Relaxed structures: WSbI

In WSbI, every W atom was replaced by Cr, Nb or Mo. Each began in the structure of WSbI, and the atoms and the lattice relaxed within its symmetry.

MoSbI (P-6m2), unstable to distortion according to a learned potential, relaxed in rev-vdW-DF2 (VASP):
{"group": "P-6m2", "cell": {"a": 3.425, "c": 14.298}, "sites": [["I", "2i", "2/3", "1/3", 0.3605], ["Mo", "1b", 0, 0, 0.5], ["Mo", "1e", "2/3", "1/3", 0], ["Sb", "2g", 0, 0, 0.1364]]}

CrSbI (P-6m2), held on the lattice of WSbI, spin-polarized, relaxed in rev-vdW-DF2 (VASP):
{"group": "P-6m2", "cell": {"a": 3.368, "c": 14.731}, "sites": [["Cr", "1b", 0, 0, 0.5], ["Cr", "1e", "2/3", "1/3", 0], ["I", "2i", "2/3", "1/3", 0.3716], ["Sb", "2g", 0, 0, 0.1306]]}
